Computed properties of Ni3Ag3Sn2 (R3m)

The starting structure is that of Ni3Sn (Fm-3m), with 1/2 of the Ni replaced by Ag in one ordered arrangement.

Structure relaxed by PBE in the program VASP. Relaxed separately: the machine-learned potential MACE-MPA-0.

Computing times, on virtual CPUs of a shared server
Method | k-points | One run
PBE (VASP) | 10×10×10 | 2.2 min on 4 CPUs
r2SCAN (VASP) | 10×10×10 | 4.7 min on 12 CPUs
MACE-MPA-0 | n/a | under 1 s on 1 CPU
One run is the wall time to compute the 8-atom cell from scratch, at fixed geometry with those k-points, plus any analysis of its bands, orbitals and charges, which differs between methods.

A machine-learned potential finds that this structure, once disturbed, distorts and gains at least 46 meV per atom. The density of states is a broadened average over interpolated bands, and can be 20% or more from the value at the Fermi level itself. The properties listed below are for a state with no moment on Ni.

The crystal is trigonal (R3m). Its primitive cell in fractional coordinates:
a, b, c = 4.47, 4.47, 7.908 Å; α, β, γ = 106.42°, 90°, 120°
Ni 0.6342 0.2684 0.9026
Ni 0.751 0.502 0.2529
Ni 0.1204 0.2409 0.3613
Ag 0.2504 0.5008 0.7512
Ag 0.8718 0.7435 0.6153
Ag 0.3759 0.7519 0.1278
Sn 0.0008 0.0015 0.0023
Sn 0.4955 0.991 0.4865

Property | PBE | MACE-MPA-0
Formation energy (eV/atom) | 0.084 | 0.081
Volume per atom (Å³) | 16.17 | 16.12
Density of states at E_F (states/eV per atom) | 0.55 | n/a

It has no band gap in PBE, and the states at the Fermi level are mainly Ni d. Local-orbital LDA in the program SIESTA disagrees on the volume per atom, giving 14.80 Å³.

At 0 K, MACE-MPA-0 finds almost no stiffness against one strain. In PBE it is unstable against its elements.